Relaxed structures: TiNb2As

One point defect at a time was put into TiNb2As: Ti vacancy; Nb-on-As antisite; Nb vacancy (14-fold site). The perfect cell has 32 atoms. Its lattice was held, and the atoms relaxed.

TiNb2As (P1), relaxed in r2SCAN:
32
Lattice="-5.142 -5.142 -2.575 5.142 -5.142 -2.575 0 0 10.3002" pbc="T T T"
Ti -1.946 -8.024 -3.882
As 0.315 -7.31 -2.64
Nb -1.484 -5.318 -2.522
Nb 4.127 -5.993 -1.391
Nb -4.126 -4.291 -1.391
Nb -0.851 -9.269 -1.185
Nb 0.176 -6.626 -0.053
Nb -0.176 -3.658 -0.053
As -2.168 -5.457 0.065
As 2.168 -4.827 0.065
Ti -1.946 -8.024 1.268
Ti 2.881 -7.088 1.307
Ti -2.882 -3.196 1.307
Ti 1.946 -2.261 1.268
As 0.315 -7.31 2.51
As -0.315 -2.974 2.51
Nb -1.484 -5.318 2.628
Nb 1.484 -4.966 2.628
Nb 4.127 -5.993 3.76
Nb -4.126 -4.291 3.76
Nb -0.851 -9.269 3.965
Nb 0.851 -1.015 3.966
Nb 0.176 -6.626 5.097
Nb -0.176 -3.658 5.097
As -2.168 -5.457 5.215
As 2.168 -4.827 5.215
Ti 1.946 -2.261 6.418
Ti 2.881 -7.088 6.457
Ti -2.882 -3.196 6.457
As -0.315 -2.974 7.66
Nb 1.484 -4.966 7.778
Nb 0.851 -1.015 9.116

TiNb2As (started in P1), relaxed in PBEsol (doubtful: it relaxed to a cell whose proportions differ from the given one's by over 8%):
{"group": "I-4", "cell": {"a": 10.195, "c": 5.108}, "sites": [["As", "8g", 0.0276, 0.7891, 0.2369], ["Nb", "8g", 0.0151, 0.8552, 0.7387], ["Nb", "8g", 0.0826, 0.402, 0.5195], ["Ti", "8g", 0.1924, 0.2805, 0.996]]}

A neutral Ti vacancy in TiNb2As (P1), 32-atom cell, relaxed in r2SCAN:
31
Lattice="-5.142 -5.142 -2.575 5.142 -5.142 -2.575 0 0 10.3002" pbc="T T T"
Ti -1.877 -8.047 -3.877
As 0.463 -7.351 -2.612
Nb -1.458 -5.363 -2.512
Nb 4.114 -6.022 -1.449
Nb -4.122 -4.331 -1.424
Nb -0.837 -9.25 -1.189
Nb 0.179 -6.646 -0.103
Nb -0.211 -3.666 0.001
As -2.187 -5.448 0.08
As 2.169 -4.848 0.052
Ti -1.964 -8.005 1.258
Ti 2.832 -7.104 1.294
Ti 1.963 -2.281 1.269
As 0.273 -7.287 2.509
As -0.278 -2.955 2.53
Nb -1.526 -5.257 2.58
Nb 1.489 -4.989 2.653
Nb 4.11 -5.989 3.769
Nb -4.147 -4.289 3.763
Nb -0.84 -9.273 3.971
Nb 0.821 -1.011 3.978
Nb 0.202 -6.615 5.117
Nb -0.197 -3.65 5.11
As -2.157 -5.462 5.21
As 2.172 -4.8 5.219
Ti -2.91 -3.22 6.449
Ti 1.943 -2.24 6.408
Ti 2.889 -7.05 6.492
As -0.365 -2.973 7.674
Nb 1.463 -4.892 7.754
Nb 0.879 -1.064 9.12

A neutral Ti vacancy in TiNb2As (P1), 32-atom cell, relaxed in PBEsol (doubtful: it relaxed to a cell whose proportions differ from the given one's by over 8%):
31
Lattice="-5.0976 -5.0976 -2.554 5.0976 -5.0976 -2.554 0 0 10.2159" pbc="T T T"
Ti -1.891 -7.969 -3.84
As 0.438 -7.29 -2.587
Nb -1.45 -5.297 -2.483
Nb 4.066 -5.978 -1.427
Nb -4.099 -4.291 -1.415
Nb -0.832 -9.179 -1.183
Nb 0.163 -6.589 -0.099
Nb -0.18 -3.627 -0.017
As -2.17 -5.357 0.086
As 2.152 -4.818 0.056
Ti -1.979 -7.94 1.246
Ti 2.807 -7.085 1.264
Ti 1.978 -2.249 1.261
As 0.238 -7.226 2.489
As -0.235 -2.934 2.502
Nb -1.513 -5.19 2.574
Nb 1.485 -4.967 2.63
Nb 4.08 -5.938 3.737
Nb -4.121 -4.255 3.734
Nb -0.839 -9.199 3.938
Nb 0.814 -0.995 3.936
Nb 0.172 -6.567 5.074
Nb -0.17 -3.61 5.058
As -2.142 -5.38 5.173
As 2.152 -4.797 5.178
Ti 2.867 -7.033 6.442
Ti -2.885 -3.155 6.399
Ti 1.958 -2.216 6.358
As -0.331 -2.945 7.604
Nb 1.457 -4.871 7.696
Nb 0.868 -1.042 9.044

A neutral Nb-on-As antisite in TiNb2As (P1), 32-atom cell, relaxed in r2SCAN:
32
Lattice="-5.142 -5.142 -2.575 5.142 -5.142 -2.575 0 0 10.3002" pbc="T T T"
Ti -2.018 -8.008 -3.848
As 0.269 -7.31 -2.616
Nb -1.493 -5.279 -2.502
Nb 4.127 -5.987 -1.409
Nb -4.184 -4.298 -1.38
Nb -0.872 -9.256 -1.197
Nb -0.129 -3.651 -0.077
Nb 0.123 -6.63 -0.04
As 2.182 -4.887 0.045
As -2.186 -5.393 0.081
Ti -1.972 -8.019 1.295
Ti 2.907 -7.13 1.3
Ti -2.899 -3.162 1.333
Ti 1.977 -2.232 1.279
As 0.316 -7.287 2.496
Nb 1.481 -4.959 2.545
As -0.283 -2.962 2.483
Nb -1.473 -5.285 2.659
Nb 4.22 -6.001 3.679
Nb -4.118 -4.259 3.75
Nb -0.883 -9.201 3.972
Nb 0.853 -1.022 3.976
Nb 0.121 -6.671 5.112
Nb -0.055 -3.682 5.073
As -2.189 -5.367 5.244
Nb 2.185 -5.073 5.163
Ti 1.978 -2.21 6.437
Ti 2.87 -7.293 6.51
Ti -2.874 -3.08 6.488
As -0.276 -2.974 7.638
Nb 1.473 -4.968 7.801
Nb 0.824 -1.007 9.11

A neutral Nb-on-As antisite in TiNb2As (P1), 32-atom cell, relaxed in PBEsol (doubtful: it relaxed to a cell whose proportions differ from the given one's by over 8%):
32
Lattice="-5.0976 -5.0976 -2.554 5.0976 -5.0976 -2.554 0 0 10.2159" pbc="T T T"
Ti -2.029 -7.945 -3.825
As 0.234 -7.248 -2.595
Nb -1.483 -5.22 -2.489
Nb 4.103 -5.938 -1.391
Nb -4.155 -4.256 -1.371
Nb -0.862 -9.19 -1.186
Nb -0.114 -3.616 -0.067
Nb 0.109 -6.57 -0.04
As 2.164 -4.872 0.043
As -2.17 -5.312 0.071
Ti -1.977 -7.95 1.282
Ti 2.886 -7.09 1.298
Ti -2.879 -3.104 1.323
Ti 1.987 -2.215 1.269
As 0.285 -7.226 2.48
Nb 1.473 -4.932 2.528
As -0.253 -2.935 2.473
Nb -1.467 -5.224 2.627
Nb 4.184 -5.95 3.662
Nb -4.089 -4.224 3.725
Nb -0.875 -9.145 3.931
Nb 0.849 -1.001 3.941
Nb -0.051 -3.648 5.042
Nb 0.103 -6.613 5.064
Nb 2.162 -5.042 5.118
As -2.169 -5.301 5.192
Ti -2.85 -3.038 6.433
Ti 1.985 -2.191 6.38
Ti 2.851 -7.245 6.458
As -0.242 -2.948 7.587
Nb 1.469 -4.948 7.735
Nb 0.821 -0.984 9.032

A neutral Nb vacancy (14-fold site) in TiNb2As (P1), 32-atom cell, relaxed in r2SCAN:
31
Lattice="-5.142 -5.142 -2.575 5.142 -5.142 -2.575 0 0 10.3002" pbc="T T T"
Ti -1.983 -8.028 -3.897
As 0.421 -7.534 -2.802
Nb -1.427 -5.462 -2.461
Nb 1.451 -5.023 -2.471
Nb 4.269 -5.877 -1.467
Nb -0.852 -9.216 -1.146
Nb 0.128 -6.628 -0.125
Nb -0.189 -3.679 -0.041
As -2.248 -5.407 0.064
As 2.201 -4.847 0.058
Ti -1.917 -8.022 1.308
Ti 2.901 -7.039 1.325
Ti -2.833 -3.102 1.346
Ti 1.949 -2.244 1.28
As 0.38 -7.29 2.46
As -0.328 -2.906 2.486
Nb -1.45 -5.327 2.625
Nb 1.474 -4.909 2.626
Nb 4.09 -5.999 3.793
Nb -4.104 -4.303 3.755
Nb -0.877 -9.203 3.95
Nb 0.844 -1.038 4.035
Nb 0.215 -6.631 5.04
Nb -0.237 -3.664 5.073
As -2.161 -5.496 5.247
As 2.139 -4.791 5.247
Ti 1.849 -2.233 6.441
Ti 2.931 -7 6.524
Ti -2.896 -3.26 6.482
As -0.412 -3.036 7.661
Nb 0.808 -1.055 9.071

A neutral Nb vacancy (14-fold site) in TiNb2As (P1), 32-atom cell, relaxed in PBEsol (doubtful: it relaxed to a cell whose proportions differ from the given one's by over 8%):
31
Lattice="-5.0976 -5.0976 -2.554 5.0976 -5.0976 -2.554 0 0 10.2159" pbc="T T T"
Ti -2.036 -7.958 -3.853
As 0.37 -7.481 -2.78
Nb -1.435 -5.359 -2.475
Nb 1.438 -5.026 -2.46
Nb 4.257 -5.827 -1.432
Nb -0.853 -9.162 -1.131
Nb 0.069 -6.581 -0.131
As -2.26 -5.261 0.023
As 2.179 -4.877 0.048
Nb -0.148 -3.637 -0.033
Ti -1.95 -7.968 1.304
Ti 2.875 -7.034 1.321
Ti 1.98 -2.234 1.287
Ti -2.81 -2.976 1.359
As 0.328 -7.225 2.442
As -0.288 -2.887 2.475
Nb -1.462 -5.247 2.577
Nb 1.467 -4.902 2.612
Nb -4.095 -4.258 3.726
Nb 4.089 -5.951 3.772
Nb -0.867 -9.148 3.92
Nb 0.846 -1.02 3.994
Nb 0.155 -6.584 5
Nb -0.181 -3.631 5.042
As -2.152 -5.392 5.183
As 2.132 -4.819 5.205
Ti -2.845 -3.156 6.424
Ti 1.889 -2.219 6.385
Ti 2.915 -7.018 6.466
As -0.327 -3.003 7.606
Nb 0.818 -1.025 9.01
